Crystal record: SrFe2HfO6 (P4/mmm)

The starting structure is that of LaAlO3 (Pm-3m), with La replaced by equal parts of Sr and Hf and Al replaced by Fe in one ordered arrangement.

We optimised the atoms and lattice with plane-wave PBE, keeping the symmetry. We then ran r2SCAN+rVV10 and the hybrid HSE06 on the result. For comparison we relaxed it with the machine-learned potential MACE-MPA-0.

Computing times, on virtual CPUs of a shared Intel Xeon (Granite Rapids) server
Method | k-points | One run
PBE | 8×8×4 | 91 s on 1 CPU
r2SCAN+rVV10 | 8×8×4 | 2.8 min on 2 CPUs
HSE06 | 4×4×2 | 4.6 min on 2 CPUs
MACE-MPA-0 | n/a | under 1 s on 1 CPU
One run is the wall time to compute the 10-atom cell from scratch, at fixed geometry with those k-points, plus any analysis of its bands, orbitals and charges, which differs between methods.

A machine-learned potential finds that this structure, once disturbed, distorts and gains at least 342 meV per atom. The density of states is a broadened average over interpolated bands, and can be 20% or more from the value at the Fermi level itself. PBE often misses the gap of magnetic compounds like this one. Bulk SrFe2HfO6 was computed with parallel spins. At its relaxed geometry under PBE, the lower of two antiparallel starts ends about 160 meV per magnetic atom higher, and no other order was tried.

The crystal is tetragonal, P4/mmm (No. 123), with a = 3.743 Å, c = 7.571 Å. Its sites are O 4i (0, 1/2, 0.292), 1a (0, 0, 0), 1b (0, 0, 1/2); Fe 2g (0, 0, 0.251); Sr 1c (1/2, 1/2, 0); Hf 1d (1/2, 1/2, 1/2).

Property | Method and value
Formation energy (eV/atom) | PBE gives −1.915
Spin moment per atom (μB) | PBE gives 0.45, r2SCAN+rVV10 gives 0.72, HSE06 gives 1.00
Volume per atom (Å³) | PBE gives 10.60, MACE-MPA-0 gives 11.54
Density of states at E_F (states/eV per atom) | PBE gives 0.53, r2SCAN+rVV10 gives 0.46

It has no band gap in PBE, and the states at the Fermi level are mainly Fe d.

At 0 K, MACE-MPA-0 finds it unstable, with imaginary vibration at the zone centre (down to 210i cm⁻¹).